Relaxed structures: ZrCuSi2

In ZrCuSi2, one Si atom in 16 (4-fold site) was replaced by Ga, As or In. All runs used one cell of 32 atoms, in which the atoms and the lattice relaxed.

Ga substituting for Si (4-fold site) in ZrCuSi2 (P4/nmm), 1 in 16, relaxed in PBEsol (VASP):
{"group": "I4mm", "cell": {"a": 7.375, "c": 17.895}, "sites": [["Cu", "8d", 0, 0.2499, 0.7493], ["Cu", "8d", 0, 0.252, 0.2498], ["Ga", "2a", 0, 0, 0.3402], ["Si", "2a", 0, 0, 0.8343], ["Si", "4b", 0, 0.5, 0.3358], ["Si", "8c", 0.2494, 0.2494, 0.1646], ["Si", "8d", 0, 0.2495, 0.0002], ["Si", "8d", 0, 0.25, 0.4994], ["Zr", "2a", 0, 0, 0.1184], ["Zr", "2a", 0, 0, 0.6174], ["Zr", "4b", 0, 0.5, 0.1177], ["Zr", "8c", 0.2452, 0.2452, 0.8823]]}

As substituting for Si (4-fold site) in ZrCuSi2 (P4/nmm), 1 in 16, relaxed in PBEsol (VASP):
{"group": "I4mm", "cell": {"a": 7.348, "c": 18.001}, "sites": [["As", "2a", 0, 0, 0.3378], ["Cu", "8d", 0, 0.2501, 0.7502], ["Cu", "8d", 0, 0.2528, 0.2481], ["Si", "2a", 0, 0, 0.835], ["Si", "4b", 0, 0.5, 0.3354], ["Si", "8c", 0.2492, 0.2492, 0.6638], ["Si", "8d", 0, 0.2498, 0.0003], ["Si", "8d", 0, 0.2506, 0.5009], ["Zr", "2a", 0, 0, 0.1172], ["Zr", "2a", 0, 0, 0.6181], ["Zr", "4b", 0, 0.5, 0.1178], ["Zr", "8c", 0.2496, 0.2496, 0.383]]}

In substituting for Si (4-fold site) in ZrCuSi2 (P4/nmm), 1 in 16, relaxed in PBEsol (VASP):
{"group": "I4mm", "cell": {"a": 7.417, "c": 17.931}, "sites": [["Cu", "8d", 0, 0.2504, 0.7485], ["Cu", "8d", 0, 0.258, 0.2479], ["In", "2a", 0, 0, 0.3453], ["Si", "2a", 0, 0, 0.8313], ["Si", "4b", 0, 0.5, 0.3358], ["Si", "8c", 0.25, 0.25, 0.1639], ["Si", "8d", 0, 0.2484, 0.0016], ["Si", "8d", 0, 0.251, 0.4995], ["Zr", "2a", 0, 0, 0.1196], ["Zr", "2a", 0, 0, 0.6168], ["Zr", "4b", 0, 0.5, 0.1178], ["Zr", "8c", 0.2383, 0.2383, 0.8835]]}
